Au6InSb (P-6m2)

This crystal was derived from Pd6InSb (P-6m2) by replacing Pd by Au.

PBEsol: plane-wave DFT (our DFT code), gave the structure
HSE06: hybrid DFT (our DFT code), relaxed for itself
MACE-MPA-0: machine-learned potential, relaxed for itself
r2SCAN: meta-GGA DFT (our DFT code), relaxed for itself

Computing times, on virtual CPUs of a shared AMD EPYC server
Method | k-points | One run
PBEsol (our DFT code) | 8×8×9 | 69 s on 1 CPU
r2SCAN (our DFT code) | 8×8×9 | 52 s on 1 CPU
MS1 (VASP) | 8×8×9 | not given
HSE06 (our DFT code) | 7×7×7 | 1.7 min on 8 CPUs
MACE-MPA-0 | n/a | under 1 s on 1 CPU
One run is the wall time to compute the 8-atom cell from scratch, at fixed geometry with those k-points, plus any analysis of its bands, orbitals and charges, which differs between methods.

HSE06 tends to make a metal's bands too wide and its moments too large, so a GGA is often nearer to measurement. The density of states is a broadened average over interpolated bands, and can be 20% or more from the value at the Fermi level itself.

The crystal is hexagonal (P-6m2). Its primitive cell in extended XYZ format, in Å:
8
Lattice="6.0038 0 0 -3.0019 5.1995 0 0 0 4.7216" pbc="T T T"
Au 1.536 2.579 0
Au 4.467 2.579 0
Au 3.002 0.041 0
Au 4.498 0.869 2.361
Au 1.505 0.869 2.361
Au 3.002 3.461 2.361
In 0 0 0
Sb 0 3.466 2.361

At 0 K, PBEsol finds no imaginary vibration at the zone centre, though r2SCAN finds it unstable against strain.

Property | PBEsol | HSE06 | MACE-MPA-0 | r2SCAN
Formation energy (eV/atom) | −0.034 | −0.031 | −0.034 | −0.007
Volume per atom (Å³) | 18.42 | 18.96 | 19.55 | 19.25
Bulk modulus (GPa) | 131 | n/a | 100 | n/a
Density of states within 0.4 eV of E_F (states/eV per atom) | 0.33 | 0.27 | n/a | 0.28
Shear modulus (GPa) | 11 | n/a | 6 | n/a
Debye temperature from elasticity (K) | 106 | n/a | 81 | n/a

It has no band gap in PBEsol. It has none in HSE06 either.